Relaxed structures: ZrTi3N4

In ZrTi3N4, a fraction x of the Ti atoms was replaced by Hf. Every composition used one cell of 8 atoms with 3 of these sites, and the atoms and the lattice relaxed.

ZrHfTi2N4 (C2/m), relaxed in PBE (CP2K):
{"group": "C2/m", "cell": {"a": 10.275, "b": 3.131, "c": 5.432, "beta": 100.16}, "sites": [["Hf", "2d", 0, 0.5, 0.5], ["N", "4i", 0.1289, 0, 0.3827], ["N", "4i", 0.1313, 0.5, 0.8706], ["Ti", "4i", 0.2491, 0.5, 0.2463], ["Zr", "2a", 0, 0, 0]]}

ZrHf2TiN4 (Cm), relaxed in PBE (CP2K):
{"group": "Cm", "cell": {"a": 10.479, "b": 3.167, "c": 5.513, "beta": 100.09}, "sites": [["Hf", "2a", 0.0028, 0.5, 0.5077], ["Hf", "2a", 0.2485, 0.5, 0.2469], ["N", "2a", 0.1262, 0, 0.3818], ["N", "2a", 0.1305, 0.5, 0.8696], ["N", "2a", 0.3711, 0, 0.132], ["N", "2a", 0.3718, 0.5, 0.6154], ["Ti", "2a", 0.2539, 0, 0.7541], ["Zr", "2a", 0.4953, 0.5, 0.9925]]}

ZrHf3N4 (C2/m), relaxed in PBE (CP2K):
{"group": "C2/m", "cell": {"a": 10.634, "b": 3.201, "c": 5.571, "beta": 100.15}, "sites": [["Hf", "2d", 0, 0.5, 0.5], ["Hf", "4i", 0.2465, 0.5, 0.2455], ["N", "4i", 0.1279, 0, 0.3859], ["N", "4i", 0.1301, 0.5, 0.8669], ["Zr", "2a", 0, 0, 0]]}
